Crystal record: W2Ti2Ge3Si5 (P4mm)

W2Ti2Ge3Si5 was built from W2Mo2Ge3Si5 (P4mm; itself made from WSi2 by substitution) by replacing Mo by Ti.

Structure relaxed by r2SCAN in a DFT program. Relaxed separately: the hybrid HSE06 and PBEsol.

Computing times, on virtual CPUs of a shared AMD EPYC server
Method | k-points | One run
r2SCAN | 7×7×4 | 58 s on 1 CPU
PBEsol | 7×7×4 | 36 s on 1 CPU
r2SCAN+rVV10 | 7×7×4 | 37 s on 1 CPU
HSE06 | 7×7×4 | 71 s on 6 CPUs
HSEsol | 7×7×4 | 92 s on 6 CPUs
One run is the wall time to compute the 12-atom cell from scratch, at fixed geometry with those k-points, plus any analysis of its bands, orbitals and charges, which differs between methods.

The resistivity is only the part that phonons cause in a perfect, ordered crystal, by the Boltzmann equation with harmonic phonons and no thermal expansion. In tests, half of 74 compounds measured 1.1 to 2 times r2SCAN's value, or 1.2 to 2.1 times PBEsol's, in part from their defects. A quarter measured more, carbides often several times as much, and a few about a third less than was computed. Spin-orbit coupling is left out, and can matter with W: in tests with Ta, W, Re, Ir and Pt, leaving it out put the resistivity 4 to 36% low. The mean over directions is the inverse of the mean conductivity, and is near a polycrystal's value. HSE06 tends to make a metal's bands too wide and its moments too large, so a GGA is often nearer to measurement.

Tetragonal, P4mm (No. 99), with a = 4.588 Å, c = 8.165 Å
Si 2c (0, 1/2, 0.665), 1a (0, 0, 0.163), 1a (0, 0, 0.829), 1b (1/2, 1/2, 0.169)
Ge 2c (0, 1/2, 0.335), 1b (1/2, 1/2, 0.831)
Ti 2c (0, 1/2, 0.000)
W 1a (0, 0, 0.506), 1b (1/2, 1/2, 0.503)

Property | r2SCAN | HSE06 | PBEsol
Formation energy (eV/atom) | −0.206 | −0.252 | −0.362
Volume per atom (Å³) | 14.32 | 14.23 | 14.18
Resistivity from phonons at 300 K (mean over directions), in μΩ cm | 19.7 | n/a | 18.2
Bulk modulus (GPa) | n/a | n/a | 174

It has no band gap in r2SCAN, and the states at the Fermi level are mainly Ti d and W d. It has none in HSE06 or HSEsol either.

At 0 K, r2SCAN finds no imaginary vibration in a supercell of 216 atoms.